Relaxed structures: In4S3Te3

Biaxial strain was applied to In4S3Te3 in the (100) plane. Positive strain is tensile. Indices refer to the conventional cell of the ordered crystal (C2/m). The atoms and the rest of the lattice relaxed, so that the only stress is the imposed one.

In4S3Te3 (C2/m), -2% biaxial strain in the (100) plane, relaxed in r2SCAN+rVV10:
{"group": "C2/m", "cell": {"a": 20.339, "b": 3.885, "c": 6.922, "beta": 94.81}, "sites": [["In", "4i", 0.0875, 0, 0.6603], ["In", "4i", 0.103, 0.5, 0.1534], ["S", "2d", 0, 0.5, 0.5], ["S", "4i", 0.1518, 0.5, 0.833], ["Te", "2a", 0, 0, 0], ["Te", "4i", 0.1767, 0, 0.3648]]}

In4S3Te3 (C2/m), -2% biaxial strain in the (100) plane, relaxed in rVV10:
{"group": "C2/m", "cell": {"a": 20.15, "b": 3.969, "c": 7.092, "beta": 95.33}, "sites": [["In", "4i", 0.0898, 0, 0.6617], ["In", "4i", 0.1065, 0.5, 0.1528], ["S", "2d", 0, 0.5, 0.5], ["S", "4i", 0.1567, 0.5, 0.8362], ["Te", "2a", 0, 0, 0], ["Te", "4i", 0.1818, 0, 0.3688]]}

In4S3Te3 (C2/m), -1% biaxial strain in the (100) plane, relaxed in r2SCAN+rVV10:
{"group": "C2/m", "cell": {"a": 20.177, "b": 3.925, "c": 6.992, "beta": 95.42}, "sites": [["In", "4i", 0.0876, 0, 0.6616], ["In", "4i", 0.1044, 0.5, 0.1524], ["S", "2d", 0, 0.5, 0.5], ["S", "4i", 0.1522, 0.5, 0.8344], ["Te", "2a", 0, 0, 0], ["Te", "4i", 0.1764, 0, 0.3676]]}

In4S3Te3 (C2/m), -1% biaxial strain in the (100) plane, relaxed in rVV10:
{"group": "C2/m", "cell": {"a": 19.944, "b": 4.009, "c": 7.164, "beta": 95.98}, "sites": [["In", "4i", 0.09, 0, 0.6631], ["In", "4i", 0.108, 0.5, 0.1516], ["S", "2d", 0, 0.5, 0.5], ["S", "4i", 0.1576, 0.5, 0.8377], ["Te", "2a", 0, 0, 0], ["Te", "4i", 0.1818, 0, 0.3714]]}

In4S3Te3 (C2/m), +1% biaxial strain in the (100) plane, relaxed in r2SCAN+rVV10:
{"group": "C2/m", "cell": {"a": 19.789, "b": 4.004, "c": 7.132, "beta": 96.43}, "sites": [["In", "4i", 0.088, 0, 0.6642], ["In", "4i", 0.107, 0.5, 0.1509], ["S", "2d", 0, 0.5, 0.5], ["S", "4i", 0.1534, 0.5, 0.8373], ["Te", "2a", 0, 0, 0], ["Te", "4i", 0.1764, 0, 0.3717]]}

In4S3Te3 (C2/m), +1% biaxial strain in the (100) plane, relaxed in rVV10:
{"group": "C2/m", "cell": {"a": 19.455, "b": 4.09, "c": 7.308, "beta": 97.28}, "sites": [["In", "4i", 0.0907, 0, 0.6666], ["In", "4i", 0.1112, 0.5, 0.1501], ["S", "2d", 0, 0.5, 0.5], ["S", "4i", 0.16, 0.5, 0.8419], ["Te", "2a", 0, 0, 0], ["Te", "4i", 0.1825, 0, 0.3766]]}

In4S3Te3 (C2/m), +2% biaxial strain in the (100) plane, relaxed in r2SCAN+rVV10:
{"group": "C2/m", "cell": {"a": 19.58, "b": 4.044, "c": 7.202, "beta": 96.82}, "sites": [["In", "4i", 0.0883, 0, 0.6655], ["In", "4i", 0.1083, 0.5, 0.1504], ["S", "2d", 0, 0.5, 0.5], ["S", "4i", 0.1541, 0.5, 0.8386], ["Te", "2a", 0, 0, 0], ["Te", "4i", 0.1766, 0, 0.373]]}

In4S3Te3 (C2/m), +2% biaxial strain in the (100) plane, relaxed in rVV10:
{"group": "C2/m", "cell": {"a": 19.197, "b": 4.131, "c": 7.381, "beta": 97.89}, "sites": [["In", "4i", 0.0911, 0, 0.6687], ["In", "4i", 0.1128, 0.5, 0.1497], ["S", "2d", 0, 0.5, 0.5], ["S", "4i", 0.1614, 0.5, 0.8442], ["Te", "2a", 0, 0, 0], ["Te", "4i", 0.183, 0, 0.379]]}

In4S3Te3 (C2/m), +2% biaxial strain in the (100) plane, other dimensions held, relaxed in r2SCAN+rVV10:
{"group": "C2/m", "cell": {"a": 19.992, "b": 4.044, "c": 7.204, "beta": 96.07}, "sites": [["In", "4i", 0.0867, 0, 0.6622], ["In", "4i", 0.1066, 0.5, 0.1473], ["S", "2d", 0, 0.5, 0.5], ["S", "4i", 0.1509, 0.5, 0.833], ["Te", "2a", 0, 0, 0], ["Te", "4i", 0.1739, 0, 0.3678]]}

In4S3Te3 (C2/m), +2% biaxial strain in the (100) plane, other dimensions held, relaxed in rVV10:
{"group": "C2/m", "cell": {"a": 19.718, "b": 4.131, "c": 7.382, "beta": 96.75}, "sites": [["In", "4i", 0.0894, 0, 0.6635], ["In", "4i", 0.1109, 0.5, 0.1464], ["S", "2d", 0, 0.5, 0.5], ["S", "4i", 0.1572, 0.5, 0.8364], ["Te", "2a", 0, 0, 0], ["Te", "4i", 0.1801, 0, 0.3718]]}
